Relaxed structures: LiMg7

One point defect at a time was put into strained LiMg7: Mg-on-Li antisite; Mg vacancy (site 2 of 3). The perfect cell has 48 atoms. Its lattice was held, and the atoms relaxed.

LiMg7 (P-6m2), under +0.5% of biaxial strain in the (0001) plane, relaxed in PBEsol:
{"group": "P-6m2", "cell": {"a": 6.373, "c": 5.049}, "sites": [["Li", "1a", 0, 0, 0], ["Mg", "1f", "2/3", "1/3", 0.5], ["Mg", "3j", 0.0006, 0.5003, 0], ["Mg", "3k", 0.1641, 0.3282, 0.5]]}

A neutral Mg-on-Li antisite in LiMg7 (P-6m2), under +0.5% of biaxial strain in the (0001) plane, 48-atom cell, relaxed in PBEsol:
{"group": "P-62m", "cell": {"a": 11.038, "c": 10.098}, "sites": [["Li", "1b", 0, 0, 0.5], ["Li", "2c", "1/3", "2/3", 0], ["Li", "2d", "1/3", "2/3", 0.5], ["Mg", "1a", 0, 0, 0], ["Mg", "3f", 0, 0.5, 0], ["Mg", "3g", 0, 0.4994, 0.5], ["Mg", "6i", 0, 0.1654, 0.252], ["Mg", "6i", 0, 0.6669, 0.25], ["Mg", "6j", 0.167, 0.3352, 0], ["Mg", "6k", 0.1669, 0.3339, 0.5], ["Mg", "12l", 0.1693, 0.5028, 0.2499]]}

A neutral Mg vacancy (site 2 of 3) in LiMg7 (P-6m2), under +0.5% of biaxial strain in the (0001) plane, 48-atom cell, relaxed in PBEsol:
{"group": "Amm2", "cell": {"a": 10.098, "b": 19.119, "c": 11.038}, "sites": [["Li", "4c", 0.2491, 0, 0.9997], ["Li", "8f", 0.2504, 0.1665, 0.4994], ["Mg", "2a", 0, 0, 0.1651], ["Mg", "2a", 0, 0, 0.6664], ["Mg", "2b", 0.5, 0, 0.6685], ["Mg", "4c", 0.2503, 0, 0.4998], ["Mg", "4d", 0, 0.0827, 0.917], ["Mg", "4d", 0, 0.0847, 0.4168], ["Mg", "4d", 0, 0.1664, 0.6643], ["Mg", "4d", 0, 0.1667, 0.1672], ["Mg", "4d", 0, 0.2488, 0.4181], ["Mg", "4e", 0.5, 0.0816, 0.9232], ["Mg", "4e", 0.5, 0.0834, 0.4169], ["Mg", "4e", 0.5, 0.1659, 0.1665], ["Mg", "4e", 0.5, 0.1669, 0.6649], ["Mg", "4e", 0.5, 0.2483, 0.4178], ["Mg", "8f", 0.2503, 0.2497, 0.2507], ["Mg", "8f", 0.2504, 0.1673, 0.9996], ["Mg", "8f", 0.2509, 0.0833, 0.7506], ["Mg", "8f", 0.2538, 0.0818, 0.2476]]}
